Computed properties of Ga7N2P2As3 (R3m)

Ga7N2P2As3 was built from In7N2P2As3 (R3m; itself made from InP by substitution) by replacing In by Ga.

Structure relaxed by r2SCAN in a DFT program. Relaxed separately: PBEsol.

Computing times, on virtual CPUs of a shared AMD EPYC server
Method | k-points | One run
r2SCAN | 7×7×7 | 3.6 min on 1 CPU
PBEsol | 7×7×7 | 2.3 min on 1 CPU
r2SCAN (second run) | 7×7×7 | 88 s on 1 CPU
HSEsol | 7×7×7 | 2 min on 16 CPUs
HSE06 | 7×7×7 | 1.7 min on 16 CPUs
One run is the wall time to compute the 14-atom cell from scratch, at fixed geometry with those k-points, plus any analysis of its bands, orbitals and charges, which differs between methods.

The formation energy's elemental references include orthorhombic P. The hardness isn't simulated, but is estimated as 0.151 times the shear modulus, by Teter's empirical rule. In tests on known covalent crystals, that was typically within 20% of the measured hardness, and at times 50% off. It leaves out the hardening of real samples by alloying, dopants and other defects.

The crystal is trigonal (R3m). Its primitive cell in POSCAR format:
Ga7N2P2As3
1.0
1.8753 3.2481 0
-1.8753 3.2481 0
0 -2.1654 21.4504
N P As Ga
2 2 3 7
Direct
0.2519 0.2519 0.7557
0.3923 0.3923 0.177
0.9622 0.9622 0.8866
0.8217 0.8217 0.4651
0.5394 0.5394 0.6181
0.1044 0.1044 0.3131
0.6798 0.6798 0.0393
0.9985 0.9985 0.9954
0.2823 0.2823 0.8468
0.5772 0.5772 0.7317
0.8581 0.8581 0.5744
0.1421 0.1421 0.4264
0.4225 0.4225 0.2676
0.7176 0.7176 0.1527

At 0 K, r2SCAN finds no imaginary vibration at the zone centre.

Property | Method and value
Formation energy (eV/atom) | r2SCAN gives −0.264, PBEsol gives −0.172
Volume per atom (Å³) | r2SCAN gives 18.67, PBEsol gives 18.58
Bulk modulus (GPa) | PBEsol gives 86
Vickers hardness estimate (GPa) | PBEsol gives 6.1

It has no band gap in r2SCAN. It has none in HSEsol or HSE06 either. The tight-binding model GFN1-xTB disagrees on the volume per atom, giving 20.37 Å³.